Computed properties of Cs2SiTe4 (P-1)

Cs2SiTe4 was built from Cs2SiSe4 (C2/m) by replacing Se by Te.

How was it computed?
PBEsol: plane-wave DFT (GPAW), gave the structure
r2SCAN0: hybrid DFT (VASP), at the PBEsol geometry
PET-MAD-S 1.6: machine-learned potential, relaxed for itself

Computing times, on virtual CPUs of a shared server
Method | k-points | One run
PBEsol (GPAW) | 4×4×3 | 3.2 min on 6 CPUs
r2SCAN+D4 (VASP) | 4×4×3 | not given
r2SCAN0 (VASP) | 2×2×2 | not given
PET-MAD-S 1.6 | n/a | under 1 s on 1 CPU
One run is the wall time to compute the 14-atom cell from scratch, at fixed geometry with those k-points, plus any analysis of its bands, orbitals and charges, which differs between methods.

The relaxed crystal lies within 0.1 Å of the higher symmetry C2/m. In a test of crystals so near a higher symmetry, about one in twenty had stopped over 1 meV per atom short of its minimum. Spin-orbit coupling is left out of the properties listed below, though the crystal holds Te.

Where are the atoms?
The crystal is triclinic (P-1). Its primitive cell in fractional coordinates:
a, b, c = 9.067, 9.053, 10.587 Å; α, β, γ = 117.8°, 117.72°, 52.63°
Si 0.8431 0.8454 0.3002
Si 0.1569 0.1546 0.6998
Te 0.3153 0.3158 0.7214
Te 0.6483 0.1624 0.4641
Te 0.6847 0.6842 0.2786
Te 0.8412 0.351 0.5371
Te 0.8754 0.8772 0.0986
Te 0.1246 0.1228 0.9014
Te 0.3517 0.8376 0.5359
Te 0.1588 0.649 0.4629
Cs 0.6011 0.5997 0.8667
Cs 0.1554 0.1539 0.2825
Cs 0.3989 0.4003 0.1333
Cs 0.8446 0.8461 0.7175

Si has 4 Te at 2.45 to 2.53 Å.

What does the calculation predict?
Property | PBEsol | r2SCAN0 | PET-MAD-S 1.6
Band gap (eV) | 1.19 | 2.78 | n/a
Formation energy (eV/atom) | −0.593 | n/a | −0.782
Volume per atom (Å³) | 42.15 | n/a | 44.74
Harmonic-mean electron mass (m_e) | 0.672 | n/a | n/a

In PBEsol the gap is nearly direct; the valence edge is mainly Te p; the conduction edge is mainly Te p. Local-orbital PBE in the program SIESTA disagrees on the harmonic-mean electron mass, giving 1.056 m_e.

What is known of its stability?
At 0 K, PET-MAD-S 1.6 finds a vibration that is very soft or unstable.